Computed properties of Fe5B2Ga (I4/mcm)

This crystal was modelled from Fe5B2Si (I4/mcm) by replacing Si by Ga.

How was it computed?
GPAW relaxed the cell in PBEsol, with GPAW's PBE PAW data sets, plane waves to 550 eV, Gaussian smearing of 0.1 eV. That geometry also served for r2SCAN (VASP). A copy was also relaxed with the machine-learned potential SevenNet-l3i5.

Computing times, on virtual CPUs of a shared AMD EPYC server
Method | k-points | One run
PBEsol (GPAW) | 8×8×8 | 6 min on 8 CPUs
r2SCAN (VASP) | 8×8×8 | not given
SevenNet-l3i5 | n/a | 1.5 s on 1 CPU
PBEsol+DMFT (w2dynamics) | 6×6×6 | not given
One run is the wall time to compute the 16-atom cell from scratch, at fixed geometry with those k-points, plus any analysis of its bands, orbitals and charges, which differs between methods. DMFT's k-points and times are for primitive cells, which can have fewer atoms, and one run covers its bands and all the iterations of its loop.

The density of states is a broadened average over interpolated bands, and can be 20% or more from the value at the Fermi level itself. The spins were started parallel, and another order may lie lower.

Where are the atoms?
{"space_group": "I4/mcm (No. 140)", "abc_angstrom": [5.538, 5.538, 10.358], "angles": [90, 90, 90], "sites": [["B", "8h", 0.1238, 0.3762, 0], ["Ga", "4a", 0, 0, 0.25], ["Fe", "4c", 0, 0, 0], ["Fe", "16l", 0.3368, 0.1632, 0.1321]]}

What is known of its stability?
At 0 K, SevenNet-l3i5 finds no imaginary vibration at the zone centre.

What does the calculation predict?
Property | PBEsol | SevenNet-l3i5 | r2SCAN
Formation energy (eV/atom) | −0.250 | −0.263 | n/a
Spin moment per atom (μB) | 1.12 | n/a | 1.41
Volume per atom (Å³) | 9.93 | 10.42 | n/a
Bulk modulus (GPa) | n/a | 145 | n/a
Density of states within 0.4 eV of E_F (states/eV per atom) | 0.85 | n/a | 0.51

It has no band gap in PBEsol, and the states at the Fermi level are mainly Fe d. Dynamical mean-field theory (PBEsol+DMFT in w2dynamics; U = 6.6 eV and J = 0.82 eV on Fe d) describes the paramagnet at 600 K. Such results depend on U and J. The paramagnet is a metal whose quasiparticles are damped, so its mass enhancement is rough. It has a mass enhancement of 2.6 and unscreened d moments of up to 1.1 μB.